Computed properties of LaPtP (P63/mmc)

LaPtP was built from LaPtAs (P63/mmc) by replacing As by P.

Our DFT code relaxed the cell in r2SCAN, with our DFT code's soft PAW datasets, plane waves to 500 eV, Gaussian smearing of 0.1 eV. A copy was also relaxed with PBEsol (our DFT code).

Computing times, on virtual CPUs of a shared Intel Xeon server
Method | k-points | One run
r2SCAN (our DFT code) | 10×10×5 | 42 s on 1 CPU
PBEsol (our DFT code) | 10×10×5 | 24 s on 1 CPU
mBEEF (VASP) | 10×10×5 | not given
r2SCAN+SOC (our DFT code) | 10×10×5 | 71 s on 1 CPU
HSE06 (VASP) | 6×6×3 | not given
One run is the wall time to compute the 6-atom cell from scratch, at fixed geometry with those k-points, plus any analysis of its bands, orbitals and charges, which differs between methods.

The formation energy's elemental references include orthorhombic P. The plasma energy is the unscreened one, from the bands' slopes on the Fermi surface, which was sampled on a fine grid of its own, and not on the k-mesh. It is not the plasmon's energy, which is shifted by transitions between bands. Among metals that have been measured, Drude fits to optical data mostly come within 10% of such values for simple and noble metals. They are up to about 40% lower for transition metals and their compounds, and lower still for strongly correlated ones. The mean over directions is a root mean square, and can be far from the value in any one direction: here the values in the basal plane and along c differ by a factor of up to 1.7. Spin-orbit coupling can matter with Pt: in tests on metals with 5d elements, it lowered the plasma energy by 5% typically and 17% at most. The resistivity is only the part that phonons cause in a perfect, ordered crystal, by the Boltzmann equation with harmonic phonons and no thermal expansion. In tests, half of 74 compounds measured 1.1 to 2 times r2SCAN's value, or 1.2 to 2.1 times PBEsol's, in part from their defects. A quarter measured more, carbides often several times as much, and a few about a third less than was computed. Spin-orbit coupling is left out, and can matter with Pt: in tests with Ta, W, Re, Ir and Pt, leaving it out put the resistivity 4 to 36% low. The mean over directions is the inverse of the mean conductivity, and is near a polycrystal's value.

{"space_group": "P63/mmc (No. 194)", "abc_angstrom": [4.225, 4.225, 8.238], "angles": [90, 90, 120], "sites": [["P", "2d", 0.6667, 0.3333, 0.25], ["La", "2a", 0, 0, 0], ["Pt", "2c", 0.3333, 0.6667, 0.25]]}

Property | r2SCAN | PBEsol
Formation energy (eV/atom) | −1.556 | −1.418
Volume per atom (Å³) | 21.22 | 20.57
Resistivity from phonons at 300 K (mean over directions), in μΩ cm | 41.2 | 49.1
Drude plasma energy (mean over directions), in eV | 2.68 | 2.61

It has no band gap in r2SCAN.

At 0 K, r2SCAN finds no imaginary vibration in a supercell of 192 atoms.